Relaxed structures: SnSi5Ge6

The amount of C in SnSi5Ge6 was varied, by putting it in place of one Ge atom (site 5 of 6) in cells of 48 and 12 atoms. In each cell the atoms and the lattice relaxed.

SnSi5Ge6 (P3m1), relaxed in LDA (GPAW):
{"group": "P3m1", "cell": {"a": 3.956, "c": 19.416}, "sites": [["Ge", "1a", 0, 0, 0.1271], ["Ge", "1a", 0, 0, 0.6134], ["Ge", "1b", "1/3", "2/3", 0.2894], ["Ge", "1b", "1/3", "2/3", 0.8024], ["Ge", "1c", "2/3", "1/3", 0.452], ["Ge", "1c", "2/3", "1/3", 0.9647], ["Si", "1a", 0, 0, 0.0042], ["Si", "1a", 0, 0, 0.4916], ["Si", "1b", "1/3", "2/3", 0.1665], ["Si", "1c", "2/3", "1/3", 0.3289], ["Si", "1c", "2/3", "1/3", 0.8417], ["Sn", "1b", "1/3", "2/3", 0.6682]]}

SnSi5Ge6 (P3m1), relaxed in revTPSS (VASP):
{"group": "P3m1", "cell": {"a": 3.954, "c": 19.454}, "sites": [["Ge", "1a", 0, 0, 0.127], ["Ge", "1a", 0, 0, 0.6121], ["Ge", "1b", "1/3", "2/3", 0.289], ["Ge", "1b", "1/3", "2/3", 0.8038], ["Ge", "1c", "2/3", "1/3", 0.4513], ["Ge", "1c", "2/3", "1/3", 0.9653], ["Si", "1a", 0, 0, 0.0044], ["Si", "1a", 0, 0, 0.4907], ["Si", "1b", "1/3", "2/3", 0.1663], ["Si", "1c", "2/3", "1/3", 0.3284], ["Si", "1c", "2/3", "1/3", 0.8426], ["Sn", "1b", "1/3", "2/3", 0.6691]]}

C substituting for Ge (site 5 of 6) in SnSi5Ge6 (P3m1), 4.17% C, relaxed in PBE (Quantum ESPRESSO):
{"group": "P3m1", "cell": {"a": 7.984, "c": 19.59}, "sites": [["C", "1a", 0, 0, 0.2876], ["Ge", "1a", 0, 0, 0.804], ["Ge", "1b", "1/3", "2/3", 0.1291], ["Ge", "1b", "1/3", "2/3", 0.6026], ["Ge", "1c", "2/3", "1/3", 0.4499], ["Ge", "1c", "2/3", "1/3", 0.9712], ["Ge", "3d", 0.0007, 0.5003, 0.8037], ["Ge", "3d", 0.1612, 0.3225, 0.4447], ["Ge", "3d", 0.1665, 0.3331, 0.967], ["Ge", "3d", 0.3251, 0.1626, 0.1335], ["Ge", "3d", 0.3336, 0.1668, 0.6114], ["Ge", "3d", 0.5001, 0.0002, 0.2898], ["Si", "1a", 0, 0, 0.1865], ["Si", "1b", "1/3", "2/3", 0.0064], ["Si", "1b", "1/3", "2/3", 0.4772], ["Si", "1c", "2/3", "1/3", 0.327], ["Si", "1c", "2/3", "1/3", 0.8452], ["Si", "3d", 0.1437, 0.2874, 0.3208], ["Si", "3d", 0.1665, 0.333, 0.8437], ["Si", "3d", 0.3283, 0.1642, 0.0093], ["Si", "3d", 0.3333, 0.1666, 0.4895], ["Si", "3d", 0.5005, 0.001, 0.1677], ["Sn", "1a", 0, 0, 0.6686], ["Sn", "3d", 0.0053, 0.5026, 0.6669]]}

C substituting for Ge (site 5 of 6) in SnSi5Ge6 (P3m1), 4.17% C, relaxed in LDA (CP2K):
{"group": "P3m1", "cell": {"a": 7.804, "c": 19.12}, "sites": [["C", "1a", 0, 0, 0.288], ["Ge", "1a", 0, 0, 0.8028], ["Ge", "1b", "1/3", "2/3", 0.129], ["Ge", "1b", "1/3", "2/3", 0.604], ["Ge", "1c", "2/3", "1/3", 0.4506], ["Ge", "1c", "2/3", "1/3", 0.9706], ["Ge", "3d", 0.0004, 0.5002, 0.2902], ["Ge", "3d", 0.0007, 0.5004, 0.8025], ["Ge", "3d", 0.1613, 0.3226, 0.4455], ["Ge", "3d", 0.1666, 0.3331, 0.9663], ["Ge", "3d", 0.3249, 0.1625, 0.1332], ["Ge", "3d", 0.3335, 0.1668, 0.6128], ["Si", "1a", 0, 0, 0.1861], ["Si", "1b", "1/3", "2/3", 0.0059], ["Si", "1b", "1/3", "2/3", 0.478], ["Si", "1c", "2/3", "1/3", 0.3274], ["Si", "1c", "2/3", "1/3", 0.8442], ["Si", "3d", 0.1441, 0.2882, 0.3214], ["Si", "3d", 0.1665, 0.333, 0.8427], ["Si", "3d", 0.3283, 0.1641, 0.0088], ["Si", "3d", 0.3334, 0.1667, 0.4905], ["Si", "3d", 0.5005, 0.001, 0.1677], ["Sn", "1a", 0, 0, 0.6683], ["Sn", "3d", 0.0049, 0.5025, 0.6665]]}

C substituting for Ge (site 5 of 6) in SnSi5Ge6 (P3m1), 16.7% C, relaxed in PBE (Quantum ESPRESSO):
12
Lattice="-1.9499 -3.3773 0 -1.9499 3.3773 0 0 0 -19.2983" pbc="T T T"
Ge -1.95 -1.126 -18.794
Si -1.95 -1.126 -16.368
Ge -1.95 1.126 -15.543
Sn -1.95 1.126 -12.873
Ge 0 0 -11.634
Si 0 0 -9.231
Ge -1.95 -1.126 -8.403
Si -1.95 -1.126 -5.976
C -1.95 1.126 -5.491
Si -1.95 1.126 -3.586
Ge 0 0 -2.74
Si 0 0 -0.326

C substituting for Ge (site 5 of 6) in SnSi5Ge6 (P3m1), 16.7% C, relaxed in LDA (GPAW):
12
Lattice="-1.9115 -3.3108 0 -1.9115 3.3108 0 0 0 -18.9578" pbc="T T T"
Ge -1.911 -1.104 -18.45
Si -1.911 -1.104 -16.067
Ge -1.911 1.104 -15.242
Sn -1.911 1.104 -12.649
Ge 0 0 -11.444
Si 0 0 -9.08
Ge -1.911 -1.104 -8.26
Si -1.911 -1.104 -5.884
C -1.911 1.104 -5.407
Si -1.911 1.104 -3.519
Ge 0 0 -2.689
Si 0 0 -0.317

C substituting for Ge (site 5 of 6) in SnSi5Ge6 (P3m1), 16.7% C, relaxed in revTPSS (VASP):
12
Lattice="-1.9087 -3.3059 0 -1.9087 3.3059 0 0 0 -19.0426" pbc="T T T"
Ge -1.909 -1.102 -18.559
Si -1.909 -1.102 -16.174
Ge -1.909 1.102 -15.349
Sn -1.909 1.102 -12.733
Ge 0 0 -11.446
Si 0 0 -9.081
Ge -1.909 -1.102 -8.256
Si -1.909 -1.102 -5.878
C -1.909 1.102 -5.432
Si -1.909 1.102 -3.536
Ge 0 0 -2.71
Si 0 0 -0.342
